Crystal record: Ho2NiB10 (Pbam)

The starting structure is Materials Project mp-1212324.

VASP relaxed the atoms and the lattice in PBE, with PBE PAW potentials (B, Ni_pv, Ho_3), a 520 eV cutoff, Gaussian smearing of 0.1 eV and 5×3×7 k-points along the computed cell's own vectors. The spins are collinear and spin–orbit coupling is left out, so no moment has an orbital part. An atom's moment is the part within a sphere round it, so the atoms' moments needn't add up to the cell's.

Computing times, on virtual CPUs of a shared Intel Xeon server
Method | k-points | Work | Runs | Total CPU time
PBE (VASP) | 5×3×7 | 1 cell of 26 atoms, relaxed | 3 | 97 min
A total includes any relaxation, mostly from another method's geometry, and further runs for band edges, spin states, other properties or references, whose cells and meshes can differ.

The 4f electrons of Ho are frozen in the core, as in Ho³⁺, so no computed moment includes theirs. By Hund's rules the free ion has 10 μB, from spin and orbit together, and a crystal's field can lower that. The PBE formation energy is against the pure elements, each relaxed by the same method, and has no fitted corrections. In a test on known compounds, such values lay typically 0.05 eV per atom from measured enthalpies, and over 0.18 in one case of ten. It doesn't show whether the crystal is stable against other compounds.

Net spin moment of the 26-atom cell, without the 4f electrons of Ho: PBE gives 0.00 μB
Formation energy: PBE gives −0.502 eV/atom
Volume: PBE gives 9.73 Å³ per atom

In PBE the state given has no atom with a moment of 0.1 μB or more, and no gap or one of under 0.1 eV. Its spins started with sizes of 1.5 μB on Ni. The crystal was first relaxed from a start with parallel spins, and one other pattern of signs was then tried at that geometry. That ended with much the same moments as the first. An order that wasn't tried may lie lower. The relaxation kept the symmetry of the atoms and their starting spins. Any distortions of under 0.02 Å were then averaged out.

The crystal is orthorhombic (Pbam). Its 26-atom cell in fractional coordinates:
a, b, c = 5.524, 11.069, 4.137 Å; α, β, γ = 90°, 90°, 90°
B 0.3741 0.0409 0
B 0.6259 0.9591 0
B 0.1259 0.5409 0
B 0.8741 0.4591 0
B 0.3408 0.1985 0
B 0.6592 0.8015 0
B 0.1592 0.6985 0
B 0.8408 0.3015 0
B 0.0281 0.1861 0
B 0.9719 0.8139 0
B 0.4719 0.6861 0
B 0.5281 0.3139 0
B 0.2012 0.1149 0.3018
B 0.7988 0.8851 0.6982
B 0.7988 0.8851 0.3018
B 0.2988 0.6149 0.6982
B 0.2012 0.1149 0.6982
B 0.7012 0.3851 0.3018
B 0.7012 0.3851 0.6982
B 0.2988 0.6149 0.3018
Ni 0 0 0
Ni 0.5 0.5 0
Ho 0.1851 0.3622 0.5
Ho 0.8149 0.6378 0.5
Ho 0.3149 0.8622 0.5
Ho 0.6851 0.1378 0.5

Spin moments in μB, without the 4f electrons of Ho, in the same order of atoms:
PBE: 0.00 0.00 0.00 0.00 0.00 0.00 0.00 0.00 0.00 0.00 0.00 0.00 0.00 0.00 0.00 0.00 0.00 0.00 0.00 0.00 0.00 0.00 0.00 0.00 0.00 0.00